Relaxed structures: WMoS3Se

In WMoS3Se, one Se atom in 4 (next to 2 Mo and 1 W) was replaced by P or Br. All runs used one cell of 24 atoms, in which the atoms and the lattice relaxed.

WMoS3Se (Pm), relaxed in PBE+D3(BJ) (VASP):
{"group": "Pm", "cell": {"a": 5.507, "b": 3.183, "c": 12.318, "beta": 90.04}, "sites": [["Mo", "1a", 0.6674, 0, 0.2501], ["Mo", "1b", 0.8325, 0.5, 0.7503], ["S", "1a", 0.3333, 0, 0.1249], ["S", "1a", 0.6661, 0, 0.8766], ["S", "1a", 0.6674, 0, 0.6233], ["S", "1b", 0.1658, 0.5, 0.6236], ["S", "1b", 0.1681, 0.5, 0.8768], ["S", "1b", 0.8338, 0.5, 0.375], ["Se", "1a", 0.3338, 0, 0.3906], ["Se", "1b", 0.8317, 0.5, 0.1091], ["W", "1a", 0.3345, 0, 0.7498], ["W", "1b", 0.1655, 0.5, 0.2498]]}

P substituting for Se (next to 2 Mo and 1 W) in WMoS3Se (Pm), 1 in 4, relaxed in PBE+D3(BJ) (VASP):
24
Lattice="-5.5151 3.1831 0.0053 5.5151 3.1831 -0.0053 0.0118 3.1831 -12.0958" pbc="T T T"
Se -0.92 4.775 -10.843
S 1.849 6.37 -10.654
P -0.915 7.958 -10.705
S -3.667 6.363 -10.648
W 0.925 4.775 -9.132
Mo -1.821 6.381 -9.124
Mo 3.694 6.351 -9.129
W 0.905 7.958 -9.136
S -0.897 4.775 -7.592
S 4.606 4.775 -7.573
Se 1.843 3.19 -7.397
Se 1.843 6.359 -7.397
S -1.834 3.18 -4.545
S -4.598 4.775 -4.534
S 0.921 4.775 -4.545
S -1.834 6.37 -4.545
Mo -0.923 1.592 -2.977
W -3.666 3.181 -2.981
W 1.849 3.185 -2.986
Mo -0.92 4.775 -2.99
S 0.931 1.592 -1.433
S -1.832 3.197 -1.426
S 3.683 3.169 -1.432
S 0.917 4.775 -1.426

Br substituting for Se (next to 2 Mo and 1 W) in WMoS3Se (Pm), 1 in 4, relaxed in PBE+D3(BJ) (VASP):
24
Lattice="-5.4938 3.181 0.0022 5.4938 3.181 -0.0022 0.0048 3.181 -12.3649" pbc="T T T"
Br -0.902 7.952 -11.134
Se -0.912 4.771 -11.013
S -3.663 6.36 -10.792
S 1.831 6.364 -10.794
W 0.904 4.771 -9.257
Mo 3.672 6.373 -9.251
W 0.907 7.952 -9.253
Mo -1.822 6.351 -9.249
S -0.931 4.771 -7.703
S 4.571 4.771 -7.717
Se 1.838 3.169 -7.519
Se 1.838 6.374 -7.519
S -1.823 3.181 -4.663
S -4.58 4.771 -4.659
S 0.915 4.771 -4.659
S -1.823 6.362 -4.663
Mo -0.916 1.59 -3.094
W -3.654 3.183 -3.101
W 1.84 3.179 -3.103
Mo -0.917 4.771 -3.094
S 0.926 1.59 -1.532
S -1.832 3.18 -1.536
S 3.662 3.182 -1.538
S 0.929 4.771 -1.537
